Relaxed structures: Nb3Au2

In Nb3Au2, every Nb atom was replaced by Zr or Mo. Each began in the structure of Nb3Au2, and the atoms and the lattice relaxed within its symmetry.

Nb3Au2 (I4/mmm), relaxed in MS-B86bl (VASP):
{"group": "I4/mmm", "cell": {"a": 3.389, "c": 15.18}, "sites": [["Au", "4e", 0, 0, 0.2], ["Nb", "2a", 0, 0, 0], ["Nb", "4e", 0, 0, 0.3989]]}

Nb3Au2 (I4/mmm), relaxed in r2SCAN+SOC (our DFT code):
{"group": "I4/mmm", "cell": {"a": 3.4, "c": 15.25}, "sites": [["Au", "4e", 0, 0, 0.1996], ["Nb", "2a", 0, 0, 0], ["Nb", "4e", 0, 0, 0.399]]}

Nb3Au2 (I4/mmm), relaxed in HSE06 (our DFT code):
{"group": "I4/mmm", "cell": {"a": 3.386, "c": 15.291}, "sites": [["Au", "4e", 0, 0, 0.1994], ["Nb", "2a", 0, 0, 0], ["Nb", "4e", 0, 0, 0.4006]]}

Nb3Au2 (I4/mmm), relaxed in HISS+SOC (our DFT code):
{"group": "I4/mmm", "cell": {"a": 3.374, "c": 15.283}, "sites": [["Au", "4e", 0, 0, 0.1996], ["Nb", "2a", 0, 0, 0], ["Nb", "4e", 0, 0, 0.3992]]}

Zr3Au2 (I4/mmm), relaxed in PBEsol (our DFT code):
{"group": "I4/mmm", "cell": {"a": 3.458, "c": 16.646}, "sites": [["Au", "4e", 0, 0, 0.2021], ["Zr", "2a", 0, 0, 0], ["Zr", "4e", 0, 0, 0.385]]}

Zr3Au2 (I4/mmm), relaxed in MS-B86bl (VASP):
{"group": "I4/mmm", "cell": {"a": 3.487, "c": 16.821}, "sites": [["Au", "4e", 0, 0, 0.2028], ["Zr", "2a", 0, 0, 0], ["Zr", "4e", 0, 0, 0.383]]}

Zr3Au2 (I4/mmm), relaxed in r2SCAN+SOC (our DFT code):
{"group": "I4/mmm", "cell": {"a": 3.497, "c": 16.809}, "sites": [["Au", "4e", 0, 0, 0.202], ["Zr", "2a", 0, 0, 0], ["Zr", "4e", 0, 0, 0.3833]]}

Zr3Au2 (I4/mmm), relaxed in HISS+SOC (our DFT code):
{"group": "I4/mmm", "cell": {"a": 3.472, "c": 17.102}, "sites": [["Au", "4e", 0, 0, 0.2032], ["Zr", "2a", 0, 0, 0], ["Zr", "4e", 0, 0, 0.3813]]}

Mo3Au2 (I4/mmm), unstable to distortion according to a learned potential, relaxed in PBEsol (our DFT code):
{"group": "I4/mmm", "cell": {"a": 3.296, "c": 14.699}, "sites": [["Au", "4e", 0, 0, 0.1977], ["Mo", "2a", 0, 0, 0], ["Mo", "4e", 0, 0, 0.4086]]}

Mo3Au2 (I4/mmm), unstable to distortion according to a learned potential, relaxed in MS-B86bl (VASP):
{"group": "I4/mmm", "cell": {"a": 3.307, "c": 14.741}, "sites": [["Au", "4e", 0, 0, 0.1983], ["Mo", "2a", 0, 0, 0], ["Mo", "4e", 0, 0, 0.4075]]}

Mo3Au2 (I4/mmm), unstable to distortion according to a learned potential, relaxed in r2SCAN+SOC (our DFT code):
{"group": "I4/mmm", "cell": {"a": 3.343, "c": 14.627}, "sites": [["Au", "4e", 0, 0, 0.1978], ["Mo", "2a", 0, 0, 0], ["Mo", "4e", 0, 0, 0.411]]}

Mo3Au2 (I4/mmm), unstable to distortion according to a learned potential, relaxed in HSE06 (our DFT code):
{"group": "I4/mmm", "cell": {"a": 3.34, "c": 14.666}, "sites": [["Au", "4e", 0, 0, 0.1972], ["Mo", "2a", 0, 0, 0], ["Mo", "4e", 0, 0, 0.4142]]}

Mo3Au2 (I4/mmm), unstable to distortion according to a learned potential, relaxed in HISS+SOC (our DFT code):
{"group": "I4/mmm", "cell": {"a": 3.332, "c": 14.596}, "sites": [["Au", "4e", 0, 0, 0.1979], ["Mo", "2a", 0, 0, 0], ["Mo", "4e", 0, 0, 0.4141]]}

Mo3Au2 (I4/mmm), held on the lattice of Nb3Au2, relaxed in r2SCAN (our DFT code):
{"group": "I4/mmm", "cell": {"a": 3.401, "c": 15.291}, "sites": [["Au", "4e", 0, 0, 0.1949], ["Mo", "2a", 0, 0, 0], ["Mo", "4e", 0, 0, 0.4163]]}

Mo3Au2 (I4/mmm), held on the lattice of Nb3Au2, relaxed in PBEsol (our DFT code):
{"group": "I4/mmm", "cell": {"a": 3.374, "c": 15.16}, "sites": [["Au", "4e", 0, 0, 0.1954], ["Mo", "2a", 0, 0, 0], ["Mo", "4e", 0, 0, 0.4139]]}

Mo3Au2 (I4/mmm), held on the lattice of Nb3Au2, relaxed in MS-B86bl (VASP):
{"group": "I4/mmm", "cell": {"a": 3.389, "c": 15.183}, "sites": [["Au", "4e", 0, 0, 0.1959], ["Mo", "2a", 0, 0, 0], ["Mo", "4e", 0, 0, 0.414]]}

Mo3Au2 (I4/mmm), held on the lattice of Nb3Au2, relaxed in r2SCAN+SOC (our DFT code):
{"group": "I4/mmm", "cell": {"a": 3.4, "c": 15.249}, "sites": [["Au", "4e", 0, 0, 0.1953], ["Mo", "2a", 0, 0, 0], ["Mo", "4e", 0, 0, 0.4155]]}

Mo3Au2 (I4/mmm), held on the lattice of Nb3Au2, relaxed in HISS+SOC (our DFT code):
{"group": "I4/mmm", "cell": {"a": 3.374, "c": 15.283}, "sites": [["Au", "4e", 0, 0, 0.1954], ["Mo", "2a", 0, 0, 0], ["Mo", "4e", 0, 0, 0.4189]]}
